Monoclinic KAgB2O4 from first principles

KAgB2O4 was built from AgBO2 (C2/m) by replacing 50% of the Ag by K in an ordered pattern.

Method
Structure relaxed by PBEsol in our DFT code. Also run on that structure: G0W0@HSE06 (VASP).

Computing times, on virtual CPUs of a shared AMD EPYC server
Method | k-points | One run
PBEsol (our DFT code) | 7×7×5 | 58 s on 1 CPU
r2SCAN (our DFT code) | 7×7×5 | 46 s on 1 CPU
MVS (VASP) | 7×7×5 | not given
DD-PBE0 (VASP) | 4×4×3 | not given
HSE06 (VASP) | 4×4×3 | not given
G0W0@HSE06 (VASP) | 4×4×3 | not given
evGW0@r2SCAN (VASP) | 3×3×3 | not given
G0W0+BSE (VASP) | 7×7×6 | not given
One run is the wall time to compute the 8-atom cell from scratch, at fixed geometry with those k-points, plus any analysis of its bands, orbitals and charges, which differs between methods. One run of DD-PBE0 (VASP) leaves out the run for its permittivity. The time of a method with +BSE in its name includes its semilocal bands and screening, but not the run whose gap it borrows.

An atom moved by 0.9 Å as the cell relaxed, so its bonds may not be those that it was built with. The cell's proportions changed by 33% as it relaxed. The G0W0@HSE06 gap is rough, as its basis and k-mesh aren't fully converged.

Structure
The crystal is monoclinic (Cm). Its primitive cell in JSON:
{"lattice_angstrom": [[6.1676, -2.0238, -0.5491], [6.1676, 2.0238, -0.5491], [-2.8571, 0.0, 5.101]], "species": ["B", "B", "O", "O", "O", "O", "K", "Ag"], "fractional": [[0.756, 0.2572, 0.9852], [0.2572, 0.756, 0.9852], [0.0598, 0.0598, 0.2016], [0.958, 0.958, 0.7565], [0.4165, 0.4165, 0.9579], [0.604, 0.604, 0.0022], [0.1653, 0.1653, 0.7309], [0.7831, 0.7831, 0.3804]]}

Properties
Property | Method and value
Band gap (eV) | PBEsol gives 2.98, G0W0@HSE06 gives 6.17
Formation energy (eV/atom) | PBEsol gives −1.866
Volume per atom (Å³) | PBEsol gives 15.12
Bulk modulus (GPa) | PBEsol gives 40

In PBEsol the gap is indirect; the valence edge is mainly O p. The self-consistent evGW0@r2SCAN in the program VASP gives a band gap of 6.10 eV. The machine-learned potential MACE-MPA-0 disagrees on the volume per atom, giving 16.22 Å³. Local-orbital LDA in the program SIESTA has no result, as its relaxation didn't settle in 14 steps. Excitons were added by the Bethe-Salpeter equation (G0W0+BSE, in VASP), on r2SCAN bands moved rigidly to the gap of G0W0@HSE06. In tests, such excitons' binding energies lay 10 to 90% above those of published calculations. The ions are held still. In a polar crystal their screening weakens the real binding, at times severalfold if it is well under 1 eV. The equation's k-mesh and limited bands can put its refractive index 5% off, or 10% near the absorption edge. Too narrow a borrowed gap puts the excitons too low by as much, and an index too high. In G0W0+BSE, the lowest direct exciton's binding energy is 1.59 eV, the lowest bright exciton's energy is 5.77 eV and the mean refractive index at 589 nm is 1.60. The binding energy counts from the smallest direct gap, and that exciton is dark or weak.

Stability
At 0 K, PBEsol finds no imaginary vibration at the zone centre, though r2SCAN in our DFT code finds almost no stiffness against one strain.